Relaxed structures: SnSi3Ge4

One point defect at a time was put into SnSi3Ge4: Si vacancy (site 3 of 3); Si interstitial; Sn interstitial. The perfect cell has 32 atoms. Its lattice was held, and the atoms relaxed.

SnSi3Ge4 (P3m1), relaxed in LDA:
{"group": "P3m1", "cell": {"a": 3.967, "c": 13.137}, "sites": [["Ge", "1b", "1/3", "2/3", 0.0999], ["Ge", "1b", "1/3", "2/3", 0.395], ["Ge", "1b", "1/3", "2/3", 0.5789], ["Ge", "1b", "1/3", "2/3", 0.9142], ["Si", "1a", 0, 0, 0.8565], ["Si", "1c", "2/3", "1/3", 0.1578], ["Si", "1c", "2/3", "1/3", 0.3371], ["Sn", "1a", 0, 0, 0.6606]]}

A neutral Si vacancy (site 3 of 3) in SnSi3Ge4 (P3m1), 32-atom cell, relaxed in LDA:
{"group": "P3m1", "cell": {"a": 7.935, "c": 13.137}, "sites": [["Ge", "1b", "1/3", "2/3", 0.1007], ["Ge", "1b", "1/3", "2/3", 0.3973], ["Ge", "1b", "1/3", "2/3", 0.5815], ["Ge", "1b", "1/3", "2/3", 0.9147], ["Ge", "3d", 0.315, 0.1575, 0.1114], ["Ge", "3d", 0.3216, 0.1608, 0.3862], ["Ge", "3d", 0.3304, 0.1652, 0.5726], ["Ge", "3d", 0.3306, 0.1653, 0.9224], ["Si", "1a", 0, 0, 0.2972], ["Si", "1c", "2/3", "1/3", 0.8622], ["Si", "3d", 0.0009, 0.5004, 0.3371], ["Si", "3d", 0.1655, 0.3309, 0.8595], ["Si", "3d", 0.5001, 0.0001, 0.1583], ["Sn", "1c", "2/3", "1/3", 0.6591], ["Sn", "3d", 0.1647, 0.3295, 0.6623]]}

A neutral Si interstitial in SnSi3Ge4 (P3m1), 32-atom cell, relaxed in LDA:
33
Lattice="7.9347 0 0 -3.9673 6.8716 0 0 0 13.1369" pbc="T T T"
Ge 4.088 2.236 1.277
Ge 0.111 2.304 1.332
Ge -1.884 5.707 1.381
Ge 2.088 5.695 1.354
Si 2.088 1.14 2.093
Si 6.075 1.125 2.081
Si 4.063 4.519 2.067
Si 0.081 4.566 2.177
Si 2.082 1.146 4.447
Si 6.011 1.11 4.431
Si 3.991 4.537 4.408
Si -0.026 4.519 4.554
Ge 1.982 5.679 5.128
Ge -2.023 5.747 5.229
Ge 0.073 2.201 5.27
Ge 4.064 2.267 5.257
Ge -3.066 5.801 7.468
Ge 2.421 5.755 7.492
Ge 4.194 2.029 7.69
Ge 0.176 2.293 7.732
Sn -1.865 3.771 8.647
Sn -0.254 6.382 8.559
Sn 2.284 3.468 8.701
Si 1.32 0.588 9.159
Sn 6.322 0.826 9.348
Si -1.841 3.446 11.246
Si 0.201 6.806 11.179
Si 0.278 0.019 11.259
Si 2.158 3.437 11.273
Ge 4.123 2.233 11.961
Ge 0.16 2.317 12.023
Ge 2.193 5.716 12.04
Ge -1.756 5.695 12.095

A neutral Sn interstitial in SnSi3Ge4 (P3m1), 32-atom cell, relaxed in LDA:
33
Lattice="7.9347 0 0 -3.9673 6.8716 0 0 0 13.1369" pbc="T T T"
Ge 3.896 2.332 1.272
Ge -0.033 2.32 1.43
Ge -1.963 5.714 1.383
Ge 1.942 5.74 1.43
Si 1.963 1.145 2.109
Si 5.872 1.191 2.078
Si 3.957 4.598 2.109
Si -0.016 4.59 2.246
Si 5.89 1.181 4.421
Si 1.987 1.168 4.457
Si 3.949 4.567 4.457
Si -0.063 4.618 4.604
Ge -0.025 2.279 5.157
Ge 1.981 5.754 5.157
Ge 3.936 2.309 5.309
Ge -2.065 5.773 5.313
Ge -0.249 1.565 7.46
Ge 2.488 6.304 7.46
Ge 3.643 2.478 7.743
Ge -1.874 5.663 7.761
Sn 1.313 3.823 8.4
Sn 4.238 0.048 8.67
Sn 6.045 3.178 8.67
Sn 1.449 0.974 9.439
Sn 3.849 5.13 9.439
Si 1.866 3.504 11.127
Si 3.941 0.041 11.267
Si 5.902 3.439 11.267
Si 7.866 0.04 11.491
Ge 3.862 2.352 11.948
Ge -0.056 2.383 12.143
Ge -1.985 5.727 12.082
Ge 1.876 5.728 12.143
